Relaxed structures: SnCdSeTe

Films of SnCdSeTe with (11-20) faces were cut to different thicknesses. Each has the bulk's composition, and bare surfaces. The in-plane lattice was held at the bulk's, and all atoms relaxed.

The (11-20) surface of SnCdSeTe (R3m), 4.3 Å film, relaxed in PBEsol (VASP):
8
Lattice="7.2331 -0.0002 0 -2.4976 6.9254 0 0 0 15.1252" pbc="T T F"
Te 1.331 1.296 6.181
Sn 5.867 3.619 6.647
Se 3.669 5.422 6.565
Cd 3.469 0.051 7.549
Cd 2.22 3.514 7.576
Sn 7.116 0.156 8.478
Se 4.918 1.959 8.56
Te 0.082 4.759 8.944

The (11-20) surface of SnCdSeTe (R3m), 6.4 Å film, relaxed in PBEsol (VASP):
12
Lattice="7.2331 -0.0002 0 -2.4976 6.9254 0 0 0 17.2503" pbc="T T F"
Te 2.263 1.891 5.953
Sn 4.794 3.362 6.252
Se 3.694 5.854 6.46
Cd 1.253 6.695 6.982
Sn 0.079 0.053 8.625
Se 5.035 1.905 8.625
Cd 1.734 2.61 8.625
Te -0.075 4.842 8.625
Cd 1.253 6.695 10.269
Se 3.694 5.854 10.791
Sn 4.794 3.362 10.998
Te 2.263 1.891 11.297

The (11-20) surface of SnCdSeTe (R3m), 8.5 Å film, relaxed in PBEsol (VASP):
16
Lattice="7.2331 -0.0002 0 -2.4976 6.9254 0 0 0 19.3755" pbc="T T F"
Te 1.335 1.34 6.035
Sn 5.838 3.737 6.56
Se 3.401 5.169 6.582
Cd 3.723 0.116 6.959
Cd 2.203 3.196 7.976
Sn 7.159 0.002 8.314
Se 4.899 2.033 8.403
Te 0.115 5.181 8.748
Te 1.363 1.719 10.628
Se 3.65 5.496 10.972
Sn 5.91 3.465 11.061
Cd 0.954 6.659 11.4
Cd 2.475 3.579 12.416
Sn 7.087 0.275 12.815
Se 4.65 1.706 12.793
Te 0.086 4.803 13.341
